Relaxed structures: Zn6S5Se

One point defect at a time was put into Zn6S5Se: S vacancy (site 1 of 2); S vacancy (site 2 of 2); Zn vacancy (site 3 of 3). The perfect cell has 36 atoms. Its lattice was held, and the atoms relaxed.

A neutral S vacancy (site 1 of 2) in Zn6S5Se (P31m), 36-atom cell, relaxed in r2SCAN:
{"group": "R3", "cell": {"a": 11.513, "c": 18.895}, "sites": [["S", "3a", 0, 0, 0.1296], ["S", "3a", 0, 0, 0.4596], ["S", "9b", 0.0119, 0.3442, 0.4597], ["S", "9b", 0.2161, 0.1063, 0.9582], ["S", "9b", 0.2187, 0.4409, 0.2907], ["S", "9b", 0.2202, 0.4446, 0.9606], ["Se", "9b", 0.0111, 0.6693, 0.4596], ["Zn", "3a", 0, 0, 0.0068], ["Zn", "3a", 0, 0, 0.3349], ["Zn", "3a", 0, 0, 0.6385], ["Zn", "9b", 0.0047, 0.6674, 0.6637], ["Zn", "9b", 0.0047, 0.3366, 0.6694], ["Zn", "9b", 0.1682, 0.0794, 0.8334], ["Zn", "9b", 0.2138, 0.4431, 0.1653], ["Zn", "9b", 0.2174, 0.4451, 0.8358]]}

A neutral S vacancy (site 1 of 2) in Zn6S5Se (P31m), 36-atom cell, relaxed in PBEsol:
{"group": "R3", "cell": {"a": 11.442, "c": 18.781}, "sites": [["S", "3a", 0, 0, 0.1297], ["S", "3a", 0, 0, 0.4595], ["S", "9b", 0.0127, 0.3448, 0.4598], ["S", "9b", 0.2159, 0.1061, 0.9579], ["S", "9b", 0.2185, 0.4404, 0.2908], ["S", "9b", 0.2201, 0.4445, 0.9606], ["Se", "9b", 0.0117, 0.6697, 0.4597], ["Zn", "3a", 0, 0, 0.0069], ["Zn", "3a", 0, 0, 0.3349], ["Zn", "3a", 0, 0, 0.6393], ["Zn", "9b", 0.0048, 0.6674, 0.6635], ["Zn", "9b", 0.0049, 0.3367, 0.6694], ["Zn", "9b", 0.1673, 0.0787, 0.8331], ["Zn", "9b", 0.2135, 0.4433, 0.1654], ["Zn", "9b", 0.2173, 0.4451, 0.8359]]}

A neutral S vacancy (site 2 of 2) in Zn6S5Se (P31m), 36-atom cell, relaxed in r2SCAN:
35
Lattice="-3.3236 -5.7566 6.2984 6.6472 0 6.2984 -3.3236 5.7566 6.2984" pbc="T T T"
Se -0.01 -0.018 2.317
Zn 2.3 -0.074 3.115
Zn -1.214 1.955 3.115
Zn -1.151 -1.993 3.173
S -1.154 -1.999 5.518
S 2.171 0.002 5.477
S -1.084 1.881 5.477
Zn 3.333 -1.832 6.311
Zn -0.049 -0.086 6.287
Zn -3.253 1.971 6.311
Zn -0.031 -3.867 6.379
Zn -3.333 -1.961 6.379
S 3.267 1.94 8.502
S 0.047 3.799 8.502
S -0.047 -3.827 8.739
S -3.291 -1.954 8.739
S 3.317 -1.903 8.651
S -3.306 1.921 8.651
Se -0.097 -0.168 8.789
Zn 2.243 0.039 9.402
Zn -1.088 1.962 9.402
Zn 2.155 3.733 9.441
Zn 2.148 -3.736 9.502
Zn -4.309 -0.008 9.502
Zn -1.253 -2.17 10.047
S 2.093 -3.779 11.83
S -4.319 -0.077 11.83
S 2.311 0.018 11.787
S -1.14 2.01 11.787
S 2.211 3.829 11.772
Zn -0.317 -3.591 12.354
Zn -2.951 -2.069 12.354
Zn 0.255 0.441 12.644
Se 0.01 0.018 14.976
Zn 0.011 0.019 18.771

A neutral S vacancy (site 2 of 2) in Zn6S5Se (P31m), 36-atom cell, relaxed in PBEsol:
35
Lattice="-3.3029 -5.7208 6.2603 6.6058 0 6.2603 -3.3029 5.7208 6.2603" pbc="T T T"
Se -0.009 -0.016 2.302
Zn 2.289 -0.073 3.096
Zn -1.208 1.946 3.096
Zn -1.144 -1.982 3.153
S 2.158 0.003 5.443
S -1.076 1.871 5.443
S -1.147 -1.987 5.484
Zn -0.049 -0.084 6.248
Zn -0.031 -3.841 6.344
Zn -3.311 -1.947 6.344
Zn 3.313 -1.826 6.273
Zn -3.238 1.956 6.273
S 3.248 1.929 8.442
S 0.046 3.777 8.442
S 3.296 -1.89 8.597
S -3.285 1.909 8.597
S -0.049 -3.796 8.692
S -3.263 -1.94 8.692
Se -0.102 -0.176 8.738
Zn 2.229 0.041 9.343
Zn -1.079 1.951 9.343
Zn 2.136 -3.71 9.446
Zn -4.281 -0.006 9.446
Zn 2.141 3.708 9.384
Zn -1.245 -2.156 10.004
S 2.3 0.015 11.712
S -1.138 1.999 11.712
S 2.197 3.805 11.7
S 2.077 -3.755 11.764
S -4.29 -0.078 11.764
Zn -0.313 -3.566 12.278
Zn -2.932 -2.054 12.278
Zn 0.243 0.421 12.557
Se 0.01 0.018 14.89
Zn 0.012 0.02 18.653

A neutral Zn vacancy (site 3 of 3) in Zn6S5Se (P31m), 36-atom cell, relaxed in r2SCAN:
{"group": "R3m", "cell": {"a": 11.513, "c": 18.895}, "sites": [["S", "9b", 0.221, 0.4419, 0.2919], ["S", "9b", 0.221, 0.442, 0.6261], ["S", "9b", 0.2213, 0.4425, 0.9581], ["S", "18c", 0.0003, 0.333, 0.7915], ["Se", "3a", 0, 0, 0.1164], ["Se", "3a", 0, 0, 0.4581], ["Se", "3a", 0, 0, 0.7918], ["Zn", "3a", 0, 0, 0.3283], ["Zn", "3a", 0, 0, 0.6622], ["Zn", "9b", 0.2178, 0.4356, 0.1682], ["Zn", "9b", 0.2181, 0.4362, 0.5052], ["Zn", "9b", 0.2219, 0.4438, 0.8336], ["Zn", "18c", 0.0043, 0.3355, 0.6666]]}

A neutral Zn vacancy (site 3 of 3) in Zn6S5Se (P31m), 36-atom cell, relaxed in PBEsol:
{"group": "R3m", "cell": {"a": 11.442, "c": 18.781}, "sites": [["S", "9b", 0.2209, 0.4418, 0.2919], ["S", "9b", 0.2212, 0.1106, 0.9602], ["S", "9b", 0.2212, 0.4425, 0.9581], ["S", "18c", 0.0004, 0.3342, 0.4582], ["Se", "3a", 0, 0, 0.1137], ["Se", "3a", 0, 0, 0.4581], ["Se", "3a", 0, 0, 0.7918], ["Zn", "3a", 0, 0, 0.3282], ["Zn", "3a", 0, 0, 0.662], ["Zn", "9b", 0.2176, 0.4352, 0.1682], ["Zn", "9b", 0.218, 0.4361, 0.5057], ["Zn", "9b", 0.2217, 0.1108, 0.1669], ["Zn", "18c", 0.0047, 0.3356, 0.6665]]}
